Computed properties of AuInPdSn (I-4m2)

AuInPdSn was derived from AgInPdSn (I-4m2; itself made from AgIn3 by substitution) by replacing Ag by Au.

VASP relaxed the cell in PBE, with PBE PAW potentials (Pd, In_d, Sn_d, Au), a 500 eV cutoff, Gaussian smearing of 0.1 eV.

Computing times, on virtual CPUs of a shared server
Method | k-points | One run
PBE (VASP) | 12×12×12 | 96 s on 1 CPU
One run is the wall time to compute the 4-atom cell from scratch, at fixed geometry with those k-points, plus any analysis of its bands, orbitals and charges, which differs between methods.

The cell's proportions changed by 25% as it relaxed. A machine-learned potential finds that this structure, once disturbed, distorts and gains at least 117 meV per atom. The plasma energy is the unscreened one, from the bands' slopes on the Fermi surface, which was sampled on a fine grid of its own, and not on the k-mesh. It is not the plasmon's energy, which is shifted by transitions between bands. Among metals that have been measured, Drude fits to optical data mostly come within 10% of such values for simple and noble metals. They are up to about 40% lower for transition metals and their compounds, and lower still for strongly correlated ones. The mean over directions is a root mean square. Spin-orbit coupling can matter with Au: in tests on metals with 5d elements, it lowered the plasma energy by 5% typically and 17% at most. The product ρλ of resistivity and mean free path follows from the Fermi surface alone, which was sampled on a fine grid of its own, and not on the k-mesh. It assumes one mean free path λ for all electrons, and gives neither ρ nor λ by itself. The smaller it is, the less resistivity a thin film's or wire's surfaces add. As a guide to real films it is rough: among metals that have been measured, fits to resistivity against thickness match it for some, and are larger for most, at times tenfold. The mean over directions is a harmonic one. Spin-orbit coupling can matter with Au: in tests on W and Pt, it raised ρλ by 10 to 25%.

The crystal is tetragonal (I-4m2). Its primitive cell in POSCAR format:
AuInPdSn
1.0
-2.4431 2.4431 3.3979
2.4431 -2.4431 3.3979
2.4431 2.4431 -3.3979
Pd Au In Sn
1 1 1 1
Direct
0.5 0.5 0
0 0 0
0.25 0.75 0.5
0.75 0.25 0.5

Formation energy (eV/atom): PBE gives −0.194
Volume per atom (Å³): PBE gives 20.28
Drude plasma energy (mean over directions), in eV: PBE gives 7.56
Resistivity times mean free path, ρλ (mean over directions), in 10⁻¹⁶ Ω m²: PBE gives 8.6

It has no band gap in PBE. r2SCAN in the program VASP has no result, as it relaxes the crystal to another structure. The machine-learned potential PET-OMAD-S has no result, as it relaxes the crystal to another structure.